Relaxed structures: Lu2TaNbO8

A uniaxial stress strained Lu2TaNbO8 along [100]. Positive strain is tensile. Indices refer to the conventional cell of the ordered crystal (P2). The atoms and the rest of the lattice relaxed, so that the only stress is the imposed one.

Lu2TaNbO8 (P2), -0.75% uniaxial strain along [100], relaxed in PBE (VASP):
{"group": "P2", "cell": {"a": 5.061, "b": 5.509, "c": 5.288, "beta": 95.77}, "sites": [["Lu", "1a", 0, 0.7683, 0], ["Lu", "1b", 0, 0.2327, 0.5], ["Nb", "1d", 0.5, 0.6996, 0.5], ["O", "2e", 0.2473, 0.9133, 0.3467], ["O", "2e", 0.2483, 0.0844, 0.8449], ["O", "2e", 0.2632, 0.4317, 0.2472], ["O", "2e", 0.2685, 0.5677, 0.7487], ["Ta", "1c", 0.5, 0.3053, 0]]}

Lu2TaNbO8 (P2), -1.5% uniaxial strain along [100], relaxed in PBE (VASP):
{"group": "P2", "cell": {"a": 5.023, "b": 5.535, "c": 5.295, "beta": 95.6}, "sites": [["Lu", "1a", 0, 0.77, 0], ["Lu", "1b", 0, 0.231, 0.5], ["Nb", "1d", 0.5, 0.6984, 0.5], ["O", "2e", 0.2471, 0.9118, 0.3466], ["O", "2e", 0.2481, 0.0859, 0.8449], ["O", "2e", 0.263, 0.4304, 0.2491], ["O", "2e", 0.2682, 0.569, 0.7507], ["Ta", "1c", 0.5, 0.3063, 0]]}

Lu2TaNbO8 (P2), -2.25% uniaxial strain along [100], relaxed in PBE (VASP):
{"group": "P2", "cell": {"a": 4.986, "b": 5.792, "c": 5.281, "beta": 93.45}, "sites": [["Lu", "1a", 0, 0.8009, 0], ["Lu", "1b", 0, 0.2018, 0.5], ["Nb", "1d", 0.5, 0.6823, 0.5], ["O", "2e", 0.2431, 0.8876, 0.3547], ["O", "2e", 0.2433, 0.1102, 0.8531], ["O", "2e", 0.281, 0.4069, 0.2897], ["O", "2e", 0.2834, 0.5923, 0.7905], ["Ta", "1c", 0.5, 0.3212, 0]]}

Lu2TaNbO8 (P2), -2.25% uniaxial strain along [100], other dimensions held, relaxed in PBE (VASP):
{"group": "P2", "cell": {"a": 4.985, "b": 5.485, "c": 5.279, "beta": 95.82}, "sites": [["Lu", "1a", 0, 0.7666, 0], ["Lu", "1b", 0, 0.2343, 0.5], ["Nb", "1d", 0.5, 0.7013, 0.5], ["O", "2e", 0.2479, 0.9175, 0.3445], ["O", "2e", 0.2491, 0.0803, 0.8427], ["O", "2e", 0.2593, 0.4349, 0.242], ["O", "2e", 0.265, 0.5645, 0.7436], ["Ta", "1c", 0.5, 0.3036, 0]]}
